Orthorhombic CaAl2Se3S from first principles

This crystal was built from CaAl2Se4 (Cccm) by replacing 25% of the Se by S in an ordered pattern.

Method
Structure relaxed by r2SCAN in our DFT code. Also run on that structure: the hybrid HSE06 (VASP). Relaxed separately: PBEsol (our DFT code).

Computing times, on virtual CPUs of a shared AMD EPYC server
Method | k-points | One run
r2SCAN (our DFT code) | 5×5×3 | 98 s on 1 CPU
PBEsol (our DFT code) | 5×5×3 | 54 s on 1 CPU
TPSS (VASP) | 5×5×3 | not given
HISS (our DFT code) | 3×3×2 | 61 s on 2 CPUs
HSE06 (VASP) | 3×3×2 | not given
One run is the wall time to compute the 14-atom cell from scratch, at fixed geometry with those k-points, plus any analysis of its bands, orbitals and charges, which differs between methods.

The formation energy's elemental references include the S8 molecule.

Structure
The crystal is orthorhombic (Ccc2). Its primitive cell in POSCAR format:
CaAl2Se3S
1.0
3.0756 -5.3216 0
3.0756 5.3216 0
0 0 10.5337
Al Ca S Se
4 2 2 6
Direct
0.7449 0.2665 0.0035
0.2551 0.7335 0.0035
0.2665 0.7449 0.5035
0.7335 0.2551 0.5035
0 0 0.2494
0 0 0.7494
0 0.5 0.1639
0.5 0 0.6639
0 0.5 0.8271
0.5 0 0.3271
0.3136 0.1534 0.0013
0.6864 0.8466 0.0013
0.1534 0.3136 0.5013
0.8466 0.6864 0.5013

Stability
At 0 K, r2SCAN finds no imaginary vibration at the zone centre. Its r2SCAN energy of mixing from CaAl2Se4 and CaAl2S4 in the Cccm structure is +8 meV/atom.

Properties
Band gap (eV): r2SCAN gives 3.69, HSE06 gives 4.10, PBEsol gives 2.92
Formation energy (eV/atom): r2SCAN gives −1.457, PBEsol gives −1.249
Volume per atom (Å³): r2SCAN gives 24.63, PBEsol gives 23.64
Mean static permittivity: r2SCAN gives 13.3, PBEsol gives 12.5
Bulk modulus (GPa): PBEsol gives 39

In r2SCAN the gap is indirect; the valence edge is mainly Se p.